Relaxed structures: GdRu3B2

One point defect at a time was put into GdRu3B2: B vacancy; Gd vacancy. The perfect cell has 36 atoms. Its lattice was held, and the atoms relaxed.

GdRu3B2 (P6/mmm), spin-polarized, relaxed in PBEsol:
{"group": "P6/mmm", "cell": {"a": 5.469, "c": 2.991}, "sites": [["B", "2c", "1/3", "2/3", 0], ["Gd", "1a", 0, 0, 0], ["Ru", "3g", 0, 0.5, 0.5]]}

A neutral B vacancy in GdRu3B2 (P6/mmm), 36-atom cell, spin-polarized, relaxed in PBEsol:
{"group": "R32", "cell": {"a": 9.472, "c": 17.944}, "sites": [["B", "3a", 0, 0, 0], ["B", "6c", 0, 0, 0.1664], ["B", "6c", 0, 0, 0.3298], ["B", "9d", 0, 0.3357, 0], ["B", "9e", 0, 0.3202, 0.5], ["Gd", "9d", 0, 0.6745, 0], ["Gd", "9e", 0, 0.6714, 0.5], ["Ru", "18f", 0.0005, 0.1679, 0.0841], ["Ru", "18f", 0.0015, 0.1683, 0.248], ["Ru", "18f", 0.0018, 0.164, 0.4128]]}

A neutral Gd vacancy in GdRu3B2 (P6/mmm), 36-atom cell, spin-polarized, relaxed in PBEsol:
{"group": "R-3m", "cell": {"a": 9.472, "c": 17.944}, "sites": [["B", "18f", 0, 0.3354, 0], ["B", "18g", 0, 0.3343, 0.5], ["Gd", "3b", 0, 0, 0.5], ["Gd", "6c", 0, 0, 0.1444], ["Gd", "6c", 0, 0, 0.3273], ["Ru", "18h", 0.0017, 0.5008, 0.9144], ["Ru", "18h", 0.0046, 0.5023, 0.2524], ["Ru", "18h", 0.0077, 0.5039, 0.4159]]}
